Relaxed structures: Ru2CoNi3Al6

One point defect at a time was put into Ru2CoNi3Al6: Al-on-Ni antisite (next to 8 Al, 5 Ni and 1 Ru); Ni vacancy (next to 8 Al, 1 Co and 5 Ni). The perfect cell has 48 atoms. Its lattice was held, and the atoms relaxed.

Ru2CoNi3Al6 (P4mm), relaxed in r2SCAN:
{"group": "P4mm", "cell": {"a": 2.948, "c": 16.905}, "sites": [["Al", "1a", 0, 0, 0.0038], ["Al", "1a", 0, 0, 0.1687], ["Al", "1a", 0, 0, 0.3319], ["Al", "1a", 0, 0, 0.4954], ["Al", "1a", 0, 0, 0.6659], ["Al", "1a", 0, 0, 0.8345], ["Co", "1b", 0.5, 0.5, 0.4099], ["Ni", "1b", 0.5, 0.5, 0.0898], ["Ni", "1b", 0.5, 0.5, 0.2489], ["Ni", "1b", 0.5, 0.5, 0.7505], ["Ru", "1b", 0.5, 0.5, 0.5814], ["Ru", "1b", 0.5, 0.5, 0.9195]]}

Ru2CoNi3Al6 (P4mm), relaxed in PBEsol:
{"group": "P4mm", "cell": {"a": 2.944, "c": 16.886}, "sites": [["Al", "1a", 0, 0, 0.0041], ["Al", "1a", 0, 0, 0.1689], ["Al", "1a", 0, 0, 0.3321], ["Al", "1a", 0, 0, 0.4949], ["Al", "1a", 0, 0, 0.666], ["Al", "1a", 0, 0, 0.8342], ["Co", "1b", 0.5, 0.5, 0.4099], ["Ni", "1b", 0.5, 0.5, 0.0897], ["Ni", "1b", 0.5, 0.5, 0.2489], ["Ni", "1b", 0.5, 0.5, 0.7505], ["Ru", "1b", 0.5, 0.5, 0.5813], ["Ru", "1b", 0.5, 0.5, 0.9194]]}

Ru2CoNi3Al6 (P4mm), relaxed in r2SCAN+rVV10:
{"group": "P4mm", "cell": {"a": 2.941, "c": 16.874}, "sites": [["Al", "1a", 0, 0, 0.0039], ["Al", "1a", 0, 0, 0.1688], ["Al", "1a", 0, 0, 0.3318], ["Al", "1a", 0, 0, 0.4952], ["Al", "1a", 0, 0, 0.666], ["Al", "1a", 0, 0, 0.8344], ["Co", "1b", 0.5, 0.5, 0.4099], ["Ni", "1b", 0.5, 0.5, 0.0897], ["Ni", "1b", 0.5, 0.5, 0.2489], ["Ni", "1b", 0.5, 0.5, 0.7505], ["Ru", "1b", 0.5, 0.5, 0.5814], ["Ru", "1b", 0.5, 0.5, 0.9195]]}

A neutral Al-on-Ni antisite (next to 8 Al, 5 Ni and 1 Ru) in Ru2CoNi3Al6 (P4mm), 48-atom cell, relaxed in r2SCAN:
{"group": "I4mm", "cell": {"a": 5.896, "c": 33.809}, "sites": [["Al", "2a", 0, 0, 0.7079], ["Al", "8c", 0.2385, 0.2385, 0.2498], ["Al", "8c", 0.2417, 0.2417, 0.1642], ["Al", "8c", 0.246, 0.246, 0.8335], ["Al", "8c", 0.2475, 0.2475, 0.5833], ["Al", "8c", 0.2495, 0.2495, 0.4172], ["Al", "8c", 0.2497, 0.2497, 0.0019], ["Co", "2a", 0, 0, 0.0444], ["Co", "2a", 0, 0, 0.5439], ["Co", "4b", 0, 0.5, 0.0444], ["Ni", "2a", 0, 0, 0.1233], ["Ni", "2a", 0, 0, 0.2054], ["Ni", "2a", 0, 0, 0.3751], ["Ni", "2a", 0, 0, 0.6267], ["Ni", "2a", 0, 0, 0.8752], ["Ni", "4b", 0, 0.5, 0.1247], ["Ni", "4b", 0, 0.5, 0.2054], ["Ni", "4b", 0, 0.5, 0.375], ["Ru", "2a", 0, 0, 0.2934], ["Ru", "2a", 0, 0, 0.4591], ["Ru", "2a", 0, 0, 0.7875], ["Ru", "2a", 0, 0, 0.9591], ["Ru", "4b", 0, 0.5, 0.2912], ["Ru", "4b", 0, 0.5, 0.4591]]}

A neutral Al-on-Ni antisite (next to 8 Al, 5 Ni and 1 Ru) in Ru2CoNi3Al6 (P4mm), 48-atom cell, relaxed in PBEsol:
{"group": "I4mm", "cell": {"a": 5.888, "c": 33.771}, "sites": [["Al", "2a", 0, 0, 0.7079], ["Al", "8c", 0.2381, 0.2381, 0.2498], ["Al", "8c", 0.2414, 0.2414, 0.1641], ["Al", "8c", 0.2458, 0.2458, 0.8337], ["Al", "8c", 0.2474, 0.2474, 0.5831], ["Al", "8c", 0.2494, 0.2494, 0.4171], ["Al", "8c", 0.2497, 0.2497, 0.0021], ["Co", "2a", 0, 0, 0.0442], ["Co", "2a", 0, 0, 0.5437], ["Co", "4b", 0, 0.5, 0.0442], ["Ni", "2a", 0, 0, 0.1229], ["Ni", "2a", 0, 0, 0.2055], ["Ni", "2a", 0, 0, 0.3751], ["Ni", "2a", 0, 0, 0.6267], ["Ni", "2a", 0, 0, 0.8753], ["Ni", "4b", 0, 0.5, 0.1245], ["Ni", "4b", 0, 0.5, 0.2056], ["Ni", "4b", 0, 0.5, 0.3751], ["Ru", "2a", 0, 0, 0.2938], ["Ru", "2a", 0, 0, 0.4591], ["Ru", "2a", 0, 0, 0.7875], ["Ru", "2a", 0, 0, 0.959], ["Ru", "4b", 0, 0.5, 0.2915], ["Ru", "4b", 0, 0.5, 0.4591]]}

A neutral Al-on-Ni antisite (next to 8 Al, 5 Ni and 1 Ru) in Ru2CoNi3Al6 (P4mm), 48-atom cell, relaxed in r2SCAN+rVV10:
{"group": "I4mm", "cell": {"a": 5.882, "c": 33.749}, "sites": [["Al", "2a", 0, 0, 0.7078], ["Al", "8c", 0.2386, 0.2386, 0.2498], ["Al", "8c", 0.2418, 0.2418, 0.1642], ["Al", "8c", 0.2461, 0.2461, 0.8336], ["Al", "8c", 0.2476, 0.2476, 0.5833], ["Al", "8c", 0.2495, 0.2495, 0.4171], ["Al", "8c", 0.2497, 0.2497, 0.0019], ["Co", "2a", 0, 0, 0.0444], ["Co", "2a", 0, 0, 0.5439], ["Co", "4b", 0, 0.5, 0.0444], ["Ni", "2a", 0, 0, 0.1233], ["Ni", "2a", 0, 0, 0.2054], ["Ni", "2a", 0, 0, 0.3751], ["Ni", "2a", 0, 0, 0.6267], ["Ni", "2a", 0, 0, 0.8752], ["Ni", "4b", 0, 0.5, 0.1247], ["Ni", "4b", 0, 0.5, 0.2054], ["Ni", "4b", 0, 0.5, 0.375], ["Ru", "2a", 0, 0, 0.2934], ["Ru", "2a", 0, 0, 0.4591], ["Ru", "2a", 0, 0, 0.7876], ["Ru", "2a", 0, 0, 0.959], ["Ru", "4b", 0, 0.5, 0.2912], ["Ru", "4b", 0, 0.5, 0.4591]]}

A neutral Ni vacancy (next to 8 Al, 1 Co and 5 Ni) in Ru2CoNi3Al6 (P4mm), 48-atom cell, relaxed in r2SCAN:
{"group": "I4mm", "cell": {"a": 5.896, "c": 33.809}, "sites": [["Al", "8c", 0.2435, 0.2435, 0.665], ["Al", "8c", 0.2442, 0.2442, 0.5846], ["Al", "8c", 0.2492, 0.2492, 0.0025], ["Al", "8c", 0.2497, 0.2497, 0.248], ["Al", "8c", 0.2499, 0.2499, 0.9171], ["Al", "8c", 0.2499, 0.2499, 0.3328], ["Co", "2a", 0, 0, 0.0458], ["Co", "2a", 0, 0, 0.5431], ["Co", "4b", 0, 0.5, 0.0456], ["Ni", "2a", 0, 0, 0.1258], ["Ni", "2a", 0, 0, 0.2044], ["Ni", "2a", 0, 0, 0.3746], ["Ni", "2a", 0, 0, 0.7073], ["Ni", "2a", 0, 0, 0.875], ["Ni", "4b", 0, 0.5, 0.1255], ["Ni", "4b", 0, 0.5, 0.2046], ["Ni", "4b", 0, 0.5, 0.3747], ["Ru", "2a", 0, 0, 0.2902], ["Ru", "2a", 0, 0, 0.4588], ["Ru", "2a", 0, 0, 0.7909], ["Ru", "2a", 0, 0, 0.9593], ["Ru", "4b", 0, 0.5, 0.2901], ["Ru", "4b", 0, 0.5, 0.4594]]}

A neutral Ni vacancy (next to 8 Al, 1 Co and 5 Ni) in Ru2CoNi3Al6 (P4mm), 48-atom cell, relaxed in PBEsol:
{"group": "I4mm", "cell": {"a": 5.888, "c": 33.771}, "sites": [["Al", "8c", 0.2433, 0.2433, 0.6649], ["Al", "8c", 0.2441, 0.2441, 0.5845], ["Al", "8c", 0.2489, 0.2489, 0.0027], ["Al", "8c", 0.2495, 0.2495, 0.2478], ["Al", "8c", 0.25, 0.25, 0.8329], ["Al", "8c", 0.25, 0.25, 0.417], ["Co", "2a", 0, 0, 0.0458], ["Co", "2a", 0, 0, 0.543], ["Co", "4b", 0, 0.5, 0.0456], ["Ni", "2a", 0, 0, 0.1258], ["Ni", "2a", 0, 0, 0.2043], ["Ni", "2a", 0, 0, 0.3746], ["Ni", "2a", 0, 0, 0.7073], ["Ni", "2a", 0, 0, 0.875], ["Ni", "4b", 0, 0.5, 0.1254], ["Ni", "4b", 0, 0.5, 0.2046], ["Ni", "4b", 0, 0.5, 0.3748], ["Ru", "2a", 0, 0, 0.2903], ["Ru", "2a", 0, 0, 0.4589], ["Ru", "2a", 0, 0, 0.7908], ["Ru", "2a", 0, 0, 0.9593], ["Ru", "4b", 0, 0.5, 0.2902], ["Ru", "4b", 0, 0.5, 0.4594]]}

A neutral Ni vacancy (next to 8 Al, 1 Co and 5 Ni) in Ru2CoNi3Al6 (P4mm), 48-atom cell, relaxed in r2SCAN+rVV10:
{"group": "I4mm", "cell": {"a": 5.882, "c": 33.749}, "sites": [["Al", "8c", 0.2433, 0.2433, 0.665], ["Al", "8c", 0.244, 0.244, 0.5846], ["Al", "8c", 0.2491, 0.2491, 0.0025], ["Al", "8c", 0.2497, 0.2497, 0.2479], ["Al", "8c", 0.2499, 0.2499, 0.917], ["Al", "8c", 0.25, 0.25, 0.3329], ["Co", "2a", 0, 0, 0.0458], ["Co", "2a", 0, 0, 0.5431], ["Co", "4b", 0, 0.5, 0.0455], ["Ni", "2a", 0, 0, 0.1258], ["Ni", "2a", 0, 0, 0.2044], ["Ni", "2a", 0, 0, 0.3746], ["Ni", "2a", 0, 0, 0.7073], ["Ni", "2a", 0, 0, 0.875], ["Ni", "4b", 0, 0.5, 0.1255], ["Ni", "4b", 0, 0.5, 0.2046], ["Ni", "4b", 0, 0.5, 0.3747], ["Ru", "2a", 0, 0, 0.2902], ["Ru", "2a", 0, 0, 0.4588], ["Ru", "2a", 0, 0, 0.7908], ["Ru", "2a", 0, 0, 0.9593], ["Ru", "4b", 0, 0.5, 0.2902], ["Ru", "4b", 0, 0.5, 0.4594]]}
